Relaxed structures from a DFT study of B on O's site in BaTiO3 (P4mm)

They can include metastable forms and reference structures, such as a clean host or a free molecule. Learned potentials proposed many of the starting structures, and made any amorphous part.

A periodic cell (BBa12O35Ti12, charge -2, atomic moments summing to 0.7 μB), relaxed in r2SCAN:
60
Lattice="-3.972 -7.944 -4.1134 3.972 -7.944 4.1134 -7.944 3.972 4.1134" pbc="T T T"
Ti -5.944 -5.957 -2.142
O -5.946 -7.942 -1.981
B -1.978 -7.945 -1.977
O -7.932 -5.967 -2.018
O -3.992 -5.921 -2.022
O -1.98 -3.857 -1.958
Ba -3.989 -7.947 0.014
Ba 0.01 -7.939 0.015
Ba -7.954 -3.971 -0.049
Ba -3.973 -3.957 -0.012
O -1.985 -13.923 0.116
O -1.989 -10.007 0.137
O -5.951 -9.929 0.116
O -5.949 -5.949 0.1
O -5.952 -1.995 0.101
O -1.992 -1.967 0.126
O -1.992 -5.878 0.152
Ti -9.946 -6 1.944
Ti -9.938 -1.942 1.947
Ti -5.963 -9.923 2.018
Ti -1.993 -9.944 1.964
Ti -5.985 -5.958 1.964
Ti -1.997 -5.947 1.984
Ti -5.978 -1.989 1.966
Ti -1.98 -1.988 1.984
O -5.939 -11.909 2.108
O -1.982 -11.927 2.121
O -7.938 -9.948 2.082
O -3.96 -9.929 2.102
O -0.007 -9.913 2.105
O -5.95 -7.929 2.085
O -1.998 -7.945 2.102
O 1.985 -7.945 2.127
O -7.915 -5.997 2.075
O -0.006 -5.975 2.107
O -3.969 -5.948 2.114
O -5.962 -3.971 2.102
O -1.992 -3.96 2.14
O -3.969 -1.988 2.107
O -0.022 -2.026 2.088
O -7.915 -1.946 2.081
O -5.944 -0.012 2.075
O 1.992 -4.088 2.15
O -5.955 -9.839 4.104
Ba -7.946 -7.947 4.084
Ba -3.968 -7.925 4.087
Ba -0.009 -7.941 4.096
Ba -3.964 -3.971 4.099
Ba -0.016 -3.988 4.104
Ba -7.949 0.004 4.089
Ba -3.969 -0.018 4.086
O -5.956 1.901 4.092
O -1.981 -5.955 4.228
O -5.966 -5.945 4.195
O -5.962 -1.995 4.193
Ti -1.985 -5.975 6.139
Ti -5.965 -5.949 6.069
Ti -5.969 -1.996 6.07
O -3.968 -5.943 6.196
Ba -3.972 -3.975 8.177

A periodic cell (BBa12O35Ti12, atomic moments summing to 0.6 μB), relaxed in r2SCAN:
60
Lattice="-3.972 -7.944 -4.1134 3.972 -7.944 4.1134 -7.944 3.972 4.1134" pbc="T T T"
Ti -5.982 -5.973 -2.156
O -1.963 -12.005 -1.957
O -3.925 -9.903 -2.033
O -5.939 -7.94 -1.976
B -1.968 -7.936 -1.952
O -7.924 -5.966 -2.018
O -3.929 -5.98 -2.028
O -1.968 -3.87 -1.958
Ba -7.928 -3.97 -0.087
Ba -4.005 -7.939 0.048
Ba 0.002 -7.931 0.037
Ba -3.978 -3.958 -0.009
Ba -0.033 -3.982 -0.034
O -1.977 -13.925 0.118
O -1.986 -9.979 0.144
O -5.942 -9.924 0.115
O -5.949 -5.941 0.107
O -5.958 -1.989 0.112
O -1.979 -1.954 0.125
O -1.989 -5.889 0.152
Ti -9.961 -6.098 1.901
Ti -9.961 -1.831 1.899
Ti -5.981 -9.935 1.977
Ti -2.004 -9.931 1.962
Ti -5.987 -5.94 1.956
Ti -2.004 -5.942 1.97
Ti -5.995 -1.999 1.956
Ti -2.015 -1.977 1.966
O -5.943 -11.905 2.123
O -1.955 -11.935 2.124
O -7.929 -9.942 2.083
O -3.957 -9.922 2.109
O 0.01 -9.908 2.111
O -5.965 -7.914 2.094
O -1.983 -7.933 2.105
O 1.994 -7.94 2.112
O 0.016 -5.967 2.113
O -7.954 -5.922 2.072
O -3.965 -5.936 2.115
O -5.956 -3.957 2.111
O -1.953 -3.941 2.134
O -7.959 -1.997 2.074
O -3.958 -1.979 2.099
O -5.97 -0.004 2.092
Ba -7.977 -7.924 4.071
Ba -3.957 -7.914 4.054
Ba -0.016 -7.94 4.102
Ba -3.961 -3.961 4.079
Ba -0.011 -3.976 4.114
Ba -3.955 -0.023 4.065
O -5.96 -9.848 4.154
O -5.97 -5.937 4.207
O -1.981 -5.946 4.229
O -5.965 -1.987 4.205
O -5.955 1.919 4.151
Ti -2.013 -5.976 6.088
Ti -5.979 -5.923 6.066
Ti -5.98 -2.006 6.067
O -3.96 -5.937 6.197
Ba -3.996 -3.965 8.165

A periodic cell (BBa12O35Ti12, atomic moments summing to 2.1 μB), relaxed in r2SCAN:
60
Lattice="-3.972 -7.944 -4.1134 3.972 -7.944 4.1134 -7.944 3.972 4.1134" pbc="T T T"
Ti -5.977 -5.956 -2.157
O -1.971 -11.981 -1.982
O -3.96 -9.969 -2.015
O -5.929 -7.937 -1.994
B -1.969 -7.936 -1.994
O -7.918 -5.956 -2.014
O -3.962 -5.907 -2.015
O -1.973 -3.893 -1.983
Ba -7.932 -3.968 -0.06
Ba -4.029 -7.938 0.02
Ba -3.998 -3.948 -0.012
O -1.983 -13.908 0.108
O -1.985 -9.954 0.1
O -5.954 -9.93 0.123
O -9.925 -6.008 0.08
O -5.957 -5.944 0.111
O -1.984 -5.916 0.102
O -5.956 -1.977 0.107
O -1.984 -1.968 0.11
Ti -2.014 -9.929 1.945
Ti -9.96 -6.112 1.948
Ti -2.013 -5.949 1.948
Ti -9.959 -1.82 1.948
Ti -5.989 -9.936 1.983
Ti -5.999 -5.958 1.962
Ti -5.998 -1.989 1.958
Ti -2.005 -1.986 1.958
O -5.936 -11.905 2.131
O -1.972 -11.903 2.103
O -7.93 -9.939 2.101
O -3.951 -9.92 2.098
O 0.015 -9.905 2.093
O -5.947 -7.93 2.103
O -1.981 -7.932 2.091
O 1.996 -7.939 2.112
O -7.927 -5.988 2.102
O 0.017 -5.967 2.094
O -3.956 -5.945 2.098
O -5.96 -3.957 2.11
O -1.976 -3.966 2.111
O -3.95 -1.98 2.099
O -7.925 -1.937 2.101
O -5.942 0.01 2.102
Ba -7.955 -7.936 4.081
Ba -3.965 -7.919 4.064
Ba -0.024 -7.939 4.096
Ba -7.915 -3.965 4.132
Ba -3.963 -3.968 4.078
Ba -0.03 -3.987 4.106
Ba -7.956 0.005 4.083
Ba -3.967 -0.016 4.066
O -5.952 -9.864 4.194
O -5.953 -5.937 4.218
O -1.981 -5.949 4.235
O -5.951 -1.991 4.219
Ti -2.018 -5.972 6.095
Ti -5.984 -5.917 6.068
Ti -5.98 -2.015 6.07
O -3.957 -5.941 6.212
Ba -3.991 -3.968 8.184

A periodic cell (BBa12O35Ti12, charge +2, atomic moments summing to 0.7 μB), relaxed in r2SCAN:
60
Lattice="-3.972 -7.944 -4.1134 3.972 -7.944 4.1134 -7.944 3.972 4.1134" pbc="T T T"
Ti -6.164 -5.988 -2.101
O -2.014 -11.943 -1.984
O -4.016 -9.943 -1.986
O -5.971 -7.926 -1.955
B -2.46 -7.744 -1.959
O -3.377 -6.814 -1.996
O -7.961 -5.922 -2.002
O -2.054 -3.887 -1.988
Ba -7.909 -3.96 -0.03
Ba -3.957 -3.944 0.008
O -1.983 -9.93 0.097
O -5.93 -5.95 0.075
O -1.934 -5.909 0.077
O -5.917 -1.967 0.097
O -1.996 -1.956 0.118
O -1.939 -13.925 0.182
O -5.98 -9.946 0.16
Ba -4.109 -8.037 0.239
O -9.95 -5.898 0.162
Ti -1.962 -5.917 1.913
Ti -5.857 -1.971 1.937
Ti -9.652 -1.709 1.902
Ti -6.022 -9.985 2.007
Ti -1.993 -9.931 1.956
Ti -9.909 -6.057 1.994
Ti -5.949 -5.935 1.966
Ti -1.934 -1.95 1.961
O -1.86 -11.986 2.125
O -5.975 -11.904 2.14
O -3.923 -9.983 2.123
O -7.952 -9.926 2.122
O 0.015 -9.903 2.074
O -5.988 -7.905 2.13
O -1.978 -7.946 2.082
O 1.962 -7.931 2.062
O 0.008 -5.957 2.107
O -7.984 -5.908 2.101
O -3.984 -5.939 2.077
O -1.984 -3.982 2.099
O -5.96 -3.95 2.091
O -3.971 -1.981 2.111
O -7.851 -1.912 2.093
O -5.924 0.044 2.116
Ba -3.911 -7.883 4.005
Ba -3.966 -3.959 4.048
Ba -7.969 -7.933 4.063
Ba -0.016 -7.935 4.061
Ba -0.027 -3.969 4.101
Ba -7.937 -3.947 4.079
Ba -3.975 -0.011 4.118
Ba -7.92 0.06 4.122
O -5.888 -9.865 4.201
O -5.969 -5.933 4.183
O -1.982 -5.936 4.229
O -5.954 -1.964 4.224
Ti -6.029 -5.89 6.014
Ti -5.993 -1.986 6.045
Ti -2.078 -5.976 6.055
O -3.981 -5.973 6.176
Ba -4.084 -4.016 8.036

A periodic cell (BBa12O35Ti12, charge +5), relaxed in r2SCAN:
60
Lattice="-3.972 -7.944 -4.1134 3.972 -7.944 4.1134 -7.944 3.972 4.1134" pbc="T T T"
Ti -6.023 -6.006 -2.203
Ti -2.065 -10.078 -2.11
Ti -2.081 -5.81 -2.102
O -3.916 -9.841 -1.995
O -5.974 -7.954 -2.018
O -3.913 -6.063 -1.985
Ba -8.011 -3.987 -0.415
Ba -0.006 -11.923 0.03
Ba -4.01 -7.944 0.023
Ba -4.02 -3.97 -0.032
Ba -0.004 -3.975 0.011
O -1.975 -13.903 0.094
O -6.003 -9.904 0.078
O -1.974 -9.871 0.068
O -1.985 -5.994 0.099
O -1.979 -2 0.125
O -9.922 -5.892 0.192
O -6.027 -5.943 0.158
O -6.036 -2.014 0.158
Ba -0.047 -7.935 0.482
Ti -5.993 -9.949 1.885
Ti -2.007 -9.947 1.943
Ti -1.973 -1.973 1.938
O -1.987 -11.928 2.048
O -4.032 -9.902 2.034
Ti -5.843 -6.061 1.969
Ti -1.951 -5.91 1.982
Ti -5.841 -1.878 1.961
O -7.973 -9.92 2.099
O -9.838 -7.894 2.112
O -6.079 -7.907 2.113
O -4.037 -5.935 2.097
O -8.129 -5.194 2.134
B -7.506 -3.961 2.122
O -2.008 -3.951 2.102
O -8.117 -2.726 2.137
O -4.02 -1.989 2.081
O -9.853 -0.041 2.117
O -6.083 -0.04 2.111
O -0.016 -9.979 2.157
O -2.037 -7.947 2.151
O 2.002 -7.941 2.15
O -0.04 -5.899 2.157
O -6.131 -3.969 2.162
Ba -3.991 -7.976 4.049
Ba -0.017 -7.942 4.093
Ba -4.002 -3.965 4.077
Ba -0.025 -3.978 4.069
Ba -3.984 0.022 4.053
O -6.007 -5.955 4.246
O -2.052 -5.971 4.195
O -5.998 -1.983 4.249
O -5.949 -10.006 4.311
Ti -2.068 -5.947 5.998
O -0.035 -6.017 6.137
Ti -5.937 -5.93 6.081
O -2.056 -3.977 6.127
Ti -5.885 -2.022 6.091
O -4 -5.974 6.215
Ba -3.986 -3.972 8.171

A periodic cell (BBa12O35Ti12, charge +4, atomic moments summing to 0.6 μB), relaxed in r2SCAN:
60
Lattice="-3.972 -7.944 -4.1134 3.972 -7.944 4.1134 -7.944 3.972 4.1134" pbc="T T T"
Ti -6.158 -5.989 -2.127
O -3.76 -9.406 -1.968
B -3.105 -8.244 -1.989
O -3.414 -6.958 -1.98
O -7.959 -5.935 -2.026
O -2.058 -3.985 -2.02
O -5.992 -7.923 -1.949
Ba -7.918 -3.957 -0.07
Ba -3.981 -11.895 0.003
Ba -0.008 -7.933 0.006
Ba -3.969 -3.927 0.011
O -5.925 -9.916 0.12
O -1.955 -9.924 0.081
O -5.919 -5.933 0.112
O -1.97 -5.928 0.084
O -5.944 -1.977 0.127
O -1.946 -1.937 0.145
O -1.934 -13.922 0.17
O -9.902 -5.918 0.172
Ba -4.085 -7.921 0.414
Ti -1.984 -9.946 1.944
Ti -1.933 -5.898 1.944
Ti -5.942 -1.942 1.945
Ti -6.007 -9.94 1.969
Ti -9.724 -6.163 1.976
Ti -5.913 -5.867 1.983
Ti -2.105 -1.904 1.967
Ti -9.751 -1.793 1.967
O -1.861 -11.976 2.121
O -5.968 -11.916 2.093
O -3.911 -9.98 2.124
O -7.953 -9.904 2.054
O 0.037 -9.931 2.098
O -1.957 -7.93 2.096
O -7.924 -5.901 2.116
O -3.952 -5.883 2.125
O 0.021 -5.939 2.091
O 1.94 -3.992 2.112
O -5.956 -3.949 2.115
O -1.868 -3.894 2.103
O -7.952 -2.038 2.112
O -3.958 -1.98 2.089
O -5.958 -0.001 2.104
O -5.984 -7.941 2.164
Ba -3.936 -7.909 4.046
Ba -0.03 -7.925 4.041
Ba -3.952 -3.949 4.049
Ba -7.939 -7.972 4.084
Ba -3.949 -0.01 4.089
Ba -7.936 0.068 4.095
O -5.969 -5.949 4.19
O -1.973 -5.935 4.207
O -5.969 -1.954 4.192
O -5.942 -9.949 4.266
Ti -6.024 -5.905 5.999
Ti -2.066 -5.95 6.026
Ti -5.996 -2.01 5.999
O -5.994 -3.963 6.127
O -3.979 -5.991 6.166
Ba -4.077 -3.953 7.886

A periodic cell (BBa12O35Ti12, charge +5), relaxed in r2SCAN:
60
Lattice="-3.972 -7.944 -4.1134 3.972 -7.944 4.1134 -7.944 3.972 4.1134" pbc="T T T"
Ti -6.071 -5.821 -2.251
O -2.627 -7.696 -2.157
O -3.892 -5.773 -2.155
O -5.173 -7.712 -2.078
B -3.914 -7.145 -2.133
Ti -1.851 -5.799 -1.733
O -5.932 -9.88 -0.063
Ba -7.935 -3.992 -0.062
O -1.978 -13.885 0.044
O -9.919 -5.925 0.039
O -1.945 -5.948 0.047
Ba -3.99 -3.958 0.002
O -1.994 -9.905 0.114
O -5.942 -5.973 0.113
O -5.93 -1.992 0.075
O -1.94 -1.98 0.061
Ba -3.95 -7.991 0.347
Ti -5.992 -9.95 1.732
Ti -9.963 -6.083 1.888
Ti -6.024 -5.906 1.944
Ti -1.863 -2.144 1.9
Ti -5.822 -1.975 1.911
O -5.885 -11.915 2.027
Ti -1.994 -9.956 1.958
O -9.861 -7.914 2.016
O 0.052 -5.927 2.046
O -1.969 -3.964 2.04
O -8.055 -2.102 1.968
O -3.922 -1.905 2.039
O -5.956 -0.007 2.044
O -3.904 1.877 2.041
O -2.003 -11.909 2.078
O -7.875 -9.963 2.058
O 0.025 -9.983 2.053
O -3.986 -9.939 2.139
O -5.974 -8.016 2.131
O -1.914 -7.927 2.111
O -3.891 -5.966 2.098
O -7.992 -5.841 2.065
O -5.914 -3.973 2.072
O 0.041 -2.112 2.05
Ti -1.99 -6.018 2.157
Ba 0.05 -7.98 4.03
Ba -7.969 -7.919 3.985
Ba -3.994 -3.984 4.013
Ba 0.02 -3.975 4.04
Ba -3.963 -7.959 4.088
O -5.975 -5.985 4.149
O -1.927 -5.966 4.11
Ba -7.926 -3.995 4.092
Ba -7.855 0.011 4.066
Ba -3.962 0.01 4.059
O -5.948 -1.977 4.154
Ti -6.044 -5.977 5.971
Ti -2.016 -6.006 6.024
Ti -6.004 -2.033 5.989
O -5.908 -7.959 6.135
O -3.9 -6.002 6.069
O -5.986 -3.992 6.091
Ba -4.007 -4.109 7.773

A periodic cell (BBa12O35Ti12, charge +5), relaxed in r2SCAN:
60
Lattice="-3.972 -7.944 -4.1134 3.972 -7.944 4.1134 -7.944 3.972 4.1134" pbc="T T T"
O -2.009 -7.902 -2.071
O -7.905 -5.954 -2.054
O -3.928 -9.995 -1.991
O -5.858 -7.873 -2.014
Ti -6.12 -5.975 -1.947
Ti -1.906 -6.01 -1.895
B -0.402 -13.887 -0.103
O -2.076 -5.963 -0.07
Ba -3.922 -11.927 -0.015
Ba -3.958 -7.998 0.003
O -5.896 -5.955 0.001
Ba -7.947 -3.99 0.004
Ba -0.013 -4.042 -0.012
Ba -3.958 -3.946 -0.012
O -1.766 -13.885 0.078
O -6.004 -9.948 0.104
O -9.881 -6.037 0.072
O -5.95 -1.965 0.085
O -1.995 -2.046 0.13
O -2.029 -9.872 0.186
O 0.42 -13.878 1.004
Ti -5.888 -9.997 1.881
Ti -9.958 -6.041 1.934
Ti 1.862 -6.013 1.938
Ti -5.889 -2.044 1.919
O 1.957 -11.88 2.044
Ti -1.962 -9.914 2.03
Ti -5.977 -5.991 1.954
O -7.873 -5.877 2.029
Ti -2.006 -2.069 1.969
O -8.017 -1.972 1.993
O -5.981 -11.861 2.149
O -1.911 -11.94 2.107
O 0.011 -9.853 2.124
O -9.854 -7.923 2.127
O -5.973 -7.909 2.121
O -1.991 -7.902 2.121
O 2.053 -7.919 2.128
O 0.034 -5.956 2.091
O -3.941 -5.939 2.083
O -1.971 -3.984 2.111
O -5.936 -3.92 2.068
O -3.954 -1.971 2.094
O -5.935 0.026 2.077
O -4.042 -9.924 2.184
Ti -2.078 -5.991 2.175
O -7.884 -9.909 2.703
Ba 0.051 -7.959 4.104
Ba -3.998 -7.948 4.108
Ba -7.923 -7.474 4.101
O -1.98 -5.961 4.148
Ba -4.004 -3.99 4.1
Ba -7.949 -3.946 4.099
Ba -3.992 -0.029 4.109
Ba -7.907 3.527 4.12
O -5.915 -5.879 4.205
O -5.909 -1.983 4.238
Ti -2.056 -6.065 6.076
Ti -5.971 -5.979 6.066
O -3.926 -6.016 6.161

A periodic cell (BBa12O35Ti12, charge +3), relaxed in r2SCAN:
60
Lattice="-3.972 -7.944 -4.1134 3.972 -7.944 4.1134 -7.944 3.972 4.1134" pbc="T T T"
O -3.514 -5.922 -2.848
Ti -6.134 -5.944 -2.212
O -3.942 -9.941 -2
O -5.89 -7.882 -2.025
O -1.933 -7.907 -1.997
O -7.94 -5.938 -2.033
O -1.953 -3.923 -1.991
Ba -0.144 -11.582 -0.027
Ba -3.984 -7.952 -0.041
O -2.04 -5.952 0.001
O -5.895 -5.929 0.036
Ba -7.934 -3.972 -0.019
Ba -3.98 -3.958 -0.036
Ba -0.15 -0.284 -0.004
O -2.073 -13.865 0.055
O -6.019 -9.91 0.091
O -9.935 -5.941 0.076
O -5.947 -1.969 0.101
O -2.031 -2.034 0.139
O -2.031 -9.839 0.159
Ti -5.808 -9.995 1.914
Ti -9.971 -5.962 1.917
Ti -6.003 -6.003 1.896
Ti -5.908 -2.029 1.939
Ti -1.982 -9.879 1.999
O -7.905 -5.888 2.032
Ti -2.041 -2.029 1.987
O -5.931 -11.887 2.053
O -1.92 -11.931 2.091
O -3.947 -9.919 2.131
O 0.008 -9.874 2.116
O -9.864 -7.893 2.121
O -5.93 -7.883 2.057
O -1.995 -7.905 2.119
O 2.049 -7.875 2.142
Ti -2.1 -5.96 2.114
Ti 1.808 -5.974 2.068
O -3.945 -5.925 2.09
O -0.008 -5.939 2.063
O -1.984 -3.973 2.113
O -5.925 -3.906 2.097
O -7.888 -1.954 2.112
O -3.954 -1.956 2.107
O -5.939 0.055 2.091
Ti -9.745 -2.045 2.239
O -7.444 -9.898 2.996
Ba -4.02 -7.962 4.112
Ba -0.022 -7.966 4.1
O -1.997 -5.955 4.144
Ba -7.889 -3.963 4.128
Ba -4.03 -3.976 4.103
Ba -0.013 -3.942 4.069
Ba -7.918 -0.013 4.126
Ba -3.988 0.024 4.077
B -6.736 -9.903 4.2
O -5.958 -5.933 4.231
O -5.85 -1.947 4.339
Ti -5.991 -6.023 6.067
Ti -2.065 -6.001 6.06
O -3.945 -5.962 6.172

A periodic cell (BBa12O35Ti12, charge +1), relaxed in r2SCAN:
60
Lattice="-3.972 -7.944 -4.1134 3.972 -7.944 4.1134 -7.944 3.972 4.1134" pbc="T T T"
Ti -5.895 -5.996 -2.151
O -3.927 -9.948 -2.039
O -5.928 -7.938 -2.04
O -7.929 -5.957 -2.002
O -3.977 -5.95 -2.011
Ti -1.978 -5.947 -1.995
O -5.9 -9.945 -0.008
Ba -3.942 -7.971 -0.043
Ba -3.945 -4.005 0.022
O -5.911 -1.997 0.039
O -1.972 -13.9 0.12
O -9.902 -5.957 0.081
O -5.906 -6.022 0.118
O -1.911 -6.001 0.088
Ba -7.785 -4.173 0.102
O -1.96 -2.014 0.063
O -2.072 -9.942 0.237
Ti -6.191 -9.979 1.836
Ti -9.937 -5.962 1.928
Ti -1.991 -2.023 1.95
O -5.983 -7.981 2.043
Ti -5.904 -6.066 1.991
Ti -1.944 -5.993 1.974
Ti -5.996 -2.021 2.004
O -2.036 -11.888 2.144
Ti -1.751 -9.965 2.096
O 0.047 -9.971 2.086
O -2.019 -7.983 2.135
O 1.982 -7.988 2.075
O -7.955 -6.005 2.135
O -3.949 -5.999 2.092
O 0.002 -6.01 2.088
O -9.918 -3.985 2.067
O -5.914 -3.993 2.097
O -1.953 -4.015 2.071
O 1.976 -4.013 2.073
O -7.845 -2.003 2.123
O -3.893 -2.006 2.085
O -9.906 -0.056 2.056
O -5.912 0.008 2.093
O -4.676 -9.956 3.099
B -5.629 -9.948 4.02
Ba -3.975 -4.007 4.016
Ba -3.975 -0.007 4.034
Ba 0.049 -7.955 4.123
Ba -7.969 -7.945 4.071
Ba -7.922 -4.031 4.07
Ba 0.045 -3.994 4.065
Ba -7.916 0.006 4.084
Ba -3.803 -7.79 4.2
O -5.92 -6 4.202
O -1.914 -5.937 4.211
O -5.963 -2.009 4.151
Ti -5.999 -1.983 6.018
Ti -5.844 -5.936 6.074
Ti -1.882 -5.933 6.084
O -2.012 -3.983 6.145
O -4.069 -2.022 6.132
O -3.963 -5.96 6.221
Ba -3.989 -3.994 8.204

A periodic cell (BBa26O77Ti26, charge -3), relaxed in r2SCAN:
130
Lattice="11.9159 3.972 0 0 11.9159 -4.1134 3.972 0 12.3402" pbc="T T T"
Ti 1.973 9.946 -2.16
Ti 5.951 9.929 -2.157
Ti 9.924 9.934 -2.179
Ti 9.902 13.898 -2.158
O 1.988 7.938 -2.032
O 5.959 7.933 -2.027
O 3.989 9.916 -2.025
O 7.951 9.922 -2.021
O 11.905 9.931 -2.039
O 1.986 11.852 -1.971
O 5.97 11.891 -2.029
O 9.931 11.905 -2.022
O 7.985 13.898 -2.025
O 11.919 13.891 -2.025
Ba 11.927 11.907 -0.05
B 1.979 1.984 -0.008
Ba 4.004 3.992 -0.04
Ba 7.929 3.964 -0.037
Ba 3.959 7.93 -0.047
Ba 7.948 7.932 -0.045
Ba 11.892 7.967 -0.044
Ba 3.975 11.92 -0.023
Ba 7.925 11.93 -0.042
O 5.962 1.985 0.098
O 1.979 5.949 0.09
O 5.965 5.972 0.091
O 9.923 5.956 0.086
O 1.99 9.914 0.096
O 5.96 9.905 0.078
O 9.915 9.944 0.094
O 9.956 13.898 0.085
Ti 1.974 9.907 1.948
Ti 5.949 9.93 1.946
Ti 9.927 9.927 1.937
Ti 9.917 13.896 1.95
Ti 1.979 1.974 2.006
Ti 5.905 1.995 2.027
Ti 1.995 5.916 1.955
Ti 9.959 5.948 1.957
Ti 5.975 5.968 1.951
O 5.961 11.889 2.028
O 7.984 13.901 2.037
O 4.017 1.983 2.129
O 1.977 4.034 2.143
O 5.961 3.985 2.084
O 9.921 3.971 2.091
O 3.965 5.969 2.092
O 7.918 5.963 2.094
O 11.842 5.96 2.136
O 5.956 7.941 2.079
O 1.985 7.966 2.099
O 9.914 7.956 2.091
O 3.981 9.932 2.084
O 7.947 9.933 2.088
O 11.9 9.942 2.092
O 9.931 11.918 2.092
O 11.933 13.906 2.082
O 5.973 1.984 4.123
Ba 3.981 3.963 4.09
Ba 7.926 3.96 4.075
Ba 11.916 3.963 4.086
Ba 3.972 7.945 4.066
Ba 7.935 7.946 4.069
Ba 11.914 7.943 4.083
Ba 3.984 11.922 4.064
Ba 7.925 11.929 4.059
Ba 11.911 11.917 4.066
O 5.948 5.973 4.192
O 9.909 5.96 4.209
O 5.959 9.903 4.154
O 9.928 9.932 4.208
O 13.893 9.944 4.217
O 9.962 13.899 4.169
O 13.908 13.901 4.202
O 1.957 1.991 4.276
Ti 5.944 9.964 6.032
O 5.956 3.99 6.146
Ti 13.903 5.949 6.106
Ti 5.961 5.979 6.065
Ti 9.933 5.956 6.062
Ti 9.921 9.931 6.054
Ti 13.899 9.926 6.065
O 5.959 11.857 6.093
Ti 9.886 13.903 6.053
Ti 13.875 13.895 6.054
O 3.955 1.987 6.163
Ti 5.946 1.993 6.157
O 9.929 3.975 6.2
O 13.9 3.968 6.22
O 3.957 5.958 6.199
O 7.934 5.957 6.198
O 11.881 5.96 6.209
O 5.957 7.934 6.181
O 9.925 7.946 6.201
O 13.892 7.96 6.221
O 3.979 9.922 6.189
O 7.953 9.922 6.19
O 11.909 9.931 6.204
O 9.943 11.911 6.194
O 13.9 11.92 6.207
O 11.949 13.9 6.193
O 5.968 1.98 8.034
Ba 3.99 3.964 8.18
Ba 7.926 3.96 8.173
Ba 11.909 3.966 8.187
Ba 11.912 7.945 8.187
Ba 3.98 7.953 8.183
Ba 7.927 7.952 8.182
Ba 7.973 11.895 8.195
Ba 11.892 11.931 8.193
Ba 15.861 15.855 8.184
O 5.951 5.984 8.264
O 9.914 5.957 8.308
O 13.866 5.96 8.283
O 5.96 9.935 8.308
O 9.944 9.906 8.325
O 13.896 9.936 8.314
O 13.895 13.886 8.323
Ti 5.965 5.936 10.145
O 3.907 1.984 10.209
O 8.006 1.982 10.215
O 5.957 4.026 10.207
Ti 9.944 5.963 10.163
Ti 13.934 5.952 10.164
Ti 5.955 1.986 10.315
O 9.937 3.968 10.303
O 13.892 3.973 10.306
O 7.94 5.961 10.299
O 11.883 5.954 10.302
O 13.887 7.946 10.307

A periodic cell (BBa26O77Ti26, charge -1, atomic moments summing to 1.3 μB), relaxed in r2SCAN:
130
Lattice="11.9159 3.972 0 0 11.9159 -4.1134 3.972 0 12.3402" pbc="T T T"
Ti 1.959 9.937 -2.151
Ti 9.905 9.931 -2.165
Ti 5.937 9.926 -2.148
Ti 9.892 13.895 -2.147
O 1.974 7.939 -2.009
O 5.946 7.938 -2.008
O 3.968 9.922 -2.008
O 7.933 9.924 -2.008
O 11.897 9.93 -2.015
O 1.973 11.884 -1.964
O 5.95 11.903 -2.008
O 9.916 11.91 -2.006
O 7.95 13.899 -2.006
O 11.905 13.895 -2.009
B 1.976 1.983 0.009
Ba 3.985 3.995 -0.032
Ba 7.919 3.963 -0.026
Ba 3.949 7.937 -0.031
Ba 7.927 7.936 -0.032
Ba 11.866 7.97 -0.031
Ba 3.969 11.911 -0.006
Ba 7.918 11.923 -0.03
Ba 11.906 11.91 -0.031
O 5.932 1.984 0.117
O 1.97 5.939 0.108
O 5.947 5.961 0.111
O 9.924 5.954 0.107
O 1.974 9.92 0.115
O 5.946 9.912 0.101
O 9.908 9.933 0.112
O 9.93 13.897 0.103
Ti 5.905 1.986 1.988
Ti 1.968 5.928 1.96
Ti 9.915 5.949 1.96
Ti 5.942 5.961 1.962
Ti 1.963 9.911 1.958
Ti 5.938 9.923 1.951
Ti 9.907 9.927 1.956
Ti 9.907 13.895 1.954
Ti 1.946 1.972 2.097
O 3.99 1.984 2.144
O 1.971 4.003 2.148
O 5.95 3.981 2.105
O 9.915 3.97 2.107
O 3.965 5.961 2.104
O 7.932 5.959 2.105
O 11.873 5.956 2.143
O 1.973 7.947 2.11
O 5.948 7.94 2.101
O 9.912 7.947 2.106
O 3.962 9.923 2.101
O 7.933 9.925 2.102
O 11.899 9.931 2.104
O 5.945 11.891 2.077
O 9.917 11.912 2.104
O 7.956 13.898 2.076
O 11.908 13.898 2.102
Ba 3.971 3.969 4.108
Ba 7.916 3.96 4.085
Ba 11.89 3.958 4.105
Ba 3.953 7.939 4.082
Ba 7.926 7.941 4.082
Ba 11.889 7.947 4.104
Ba 3.958 11.909 4.073
Ba 7.921 11.918 4.069
Ba 11.898 11.912 4.082
O 5.951 1.984 4.213
O 5.944 5.971 4.216
O 9.905 5.957 4.229
O 5.942 9.911 4.202
O 9.915 9.926 4.223
O 13.885 9.933 4.231
O 9.932 13.898 4.204
O 13.886 13.895 4.222
O 1.961 1.987 4.28
Ti 5.938 1.982 6.129
Ti 13.883 5.95 6.113
Ti 5.941 5.966 6.068
Ti 9.909 5.955 6.072
Ti 5.931 9.937 6.052
Ti 9.908 9.929 6.066
Ti 13.881 9.928 6.072
O 5.941 11.892 6.142
Ti 9.886 13.9 6.059
Ti 13.869 13.895 6.064
O 3.943 1.985 6.209
O 5.944 3.994 6.191
O 9.916 3.971 6.216
O 13.883 3.965 6.234
O 3.955 5.963 6.217
O 7.929 5.963 6.218
O 11.886 5.958 6.231
O 5.944 7.946 6.213
O 9.912 7.945 6.22
O 13.882 7.952 6.236
O 3.956 9.925 6.212
O 7.934 9.927 6.211
O 11.9 9.93 6.219
O 9.921 11.91 6.216
O 13.885 11.915 6.223
O 11.913 13.9 6.216
O 5.956 1.983 8.141
Ba 3.961 3.973 8.186
Ba 7.919 3.965 8.18
Ba 11.892 3.962 8.198
Ba 3.957 7.948 8.198
Ba 7.919 7.949 8.196
Ba 11.891 7.947 8.198
Ba 7.955 11.886 8.198
Ba 11.89 11.925 8.2
Ba 15.836 15.852 8.198
O 5.941 5.975 8.317
O 9.91 5.959 8.334
O 13.867 5.956 8.323
O 5.943 9.943 8.335
O 9.92 9.922 8.341
O 13.881 9.935 8.335
O 13.883 13.895 8.341
Ti 5.914 1.981 10.179
Ti 5.938 5.95 10.166
Ti 9.91 5.958 10.175
Ti 13.879 5.953 10.173
O 3.937 1.984 10.254
O 7.963 1.984 10.255
O 5.942 3.993 10.255
O 9.921 3.975 10.327
O 13.883 3.972 10.328
O 7.933 5.958 10.325
O 11.899 5.957 10.327
O 13.882 7.943 10.327
